Relaxed structures: NbCo6Al5

One point defect at a time was put into NbCo6Al5: Nb-on-Al antisite (site 3 of 3); Co vacancy (next to 6 Al, 6 Co and 2 Nb); Co vacancy (next to 7 Al, 6 Co and 1 Nb). The perfect cell has 36 atoms. Its lattice was held, and the atoms relaxed.

A neutral Nb-on-Al antisite (site 3 of 3) in NbCo6Al5 (Cmmm), 36-atom cell, spin-polarized, relaxed in PBEsol:
36
Lattice="-4.068 0 5.7141 2.034 -6.0935 5.7141 2.034 6.0935 5.7141" pbc="T T T"
Al -0.021 0.021 2.86
Co -0.012 -2.039 4.278
Co -2.043 -0.001 4.274
Co 0.005 2.043 4.275
Al 0 -4.04 5.714
Nb 0 0.014 5.714
Al 2.034 2.068 5.721
Al 0 4.025 5.714
Nb 2.028 6.083 5.718
Co 2.039 -4.059 7.151
Co 0.012 -2.039 7.15
Co -2.033 0.027 7.156
Co 2.043 -0.001 7.155
Co -0.005 2.043 7.154
Co 2.014 4.052 7.158
Al 0.02 -4.083 8.568
Nb -2.034 -2.021 8.571
Al 2.044 -2.029 8.567
Al 0.021 0.021 8.568
Al -2.034 2.041 8.571
Al 2.014 2.01 8.575
Al -0.01 4.064 8.576
Co -2.035 -4.07 9.984
Co 0.02 -2.041 9.984
Co -2.035 0.027 9.986
Co 2.042 -0.009 9.985
Co -0.005 2.035 9.991
Co -2.041 4.056 9.985
Al 0 -4.026 11.421
Al -2.026 -2.064 11.448
Nb 0.006 -0.011 11.424
Al -0.008 4.029 11.408
Co 0.007 -2.038 12.872
Co 2.026 -0.009 12.871
Co 0.001 2.023 12.872
Al 0 -0.009 14.285

A neutral Co vacancy (next to 6 Al, 6 Co and 2 Nb) in NbCo6Al5 (Cmmm), 36-atom cell, spin-polarized, relaxed in PBEsol:
35
Lattice="-4.068 0 5.7141 2.034 -6.0935 5.7141 2.034 6.0935 5.7141" pbc="T T T"
Al 0.066 0 2.833
Co -2.022 0 4.224
Co 0.002 -2.029 4.257
Co 0.002 2.029 4.257
Al 0.006 -4.035 5.701
Al 2.025 -2.056 5.723
Nb -3.994 0 5.736
Al 2.025 2.056 5.723
Al 0.006 4.035 5.701
Nb -0.073 0 5.762
Co 2.012 -4.052 7.147
Co 2.012 4.052 7.147
Co 0.019 -2.046 7.158
Co 2.025 0 7.198
Co 0.019 2.046 7.158
Al -2.037 -1.928 8.514
Al -2.037 1.928 8.514
Al 0.002 -4.065 8.562
Al 2.036 -2.029 8.58
Al -0.061 0 8.566
Al 2.036 2.029 8.58
Al 0.002 4.065 8.562
Co -2.023 -4.037 9.969
Co -0.014 -2.036 9.979
Co 2.053 0 9.998
Co -0.014 2.036 9.979
Co -2.023 4.037 9.969
Co -2.07 0 10.092
Al 0.002 -4.049 11.441
Nb -0.002 0 11.442
Al 0.002 4.049 11.441
Co 0.002 -2.057 12.88
Co 2.051 0 12.865
Co 0.002 2.057 12.88
Al 0.002 0 14.289

A neutral Co vacancy (next to 7 Al, 6 Co and 1 Nb) in NbCo6Al5 (Cmmm), 36-atom cell, spin-polarized, relaxed in PBEsol:
35
Lattice="-4.068 0 5.7141 2.034 -6.0935 5.7141 2.034 6.0935 5.7141" pbc="T T T"
Nb -0.001 0.001 0.006
Al -0.003 -0.006 2.861
Co 0.002 -2.062 4.268
Co -2.042 0.011 4.256
Co -0.015 2.036 4.263
Nb -0.002 -0.008 5.707
Al -0.007 4.038 5.701
Al -0.037 -4.025 5.758
Co 2.034 -0.022 7.149
Co 0.019 2.039 7.138
Co 2.013 -4.056 7.189
Co 0.036 -2 7.172
Co -2.033 -0.031 7.169
Co 1.994 4.089 7.16
Al -0.076 -4.062 8.539
Al -2.037 -2.099 8.531
Al 2.113 2.027 8.511
Al 2.039 -2.02 8.584
Al 0.005 0.002 8.568
Al -2.032 2.02 8.565
Al -0.001 4.066 8.573
Co 0.022 2.021 9.939
Co -0.013 -2.019 9.991
Co -2.032 -0.013 9.969
Co 2.041 0.028 9.968
Co -2.022 4.055 9.981
Co -2.04 -4.047 10.064
Al 0.001 -4.031 11.443
Al -2.028 -2.055 11.439
Nb 0.002 0.046 11.447
Al -2.002 2.065 11.436
Al 0 3.968 11.464
Co 0.004 -2.028 12.883
Co 2.033 -0.023 12.872
Al -0.001 0.059 14.264
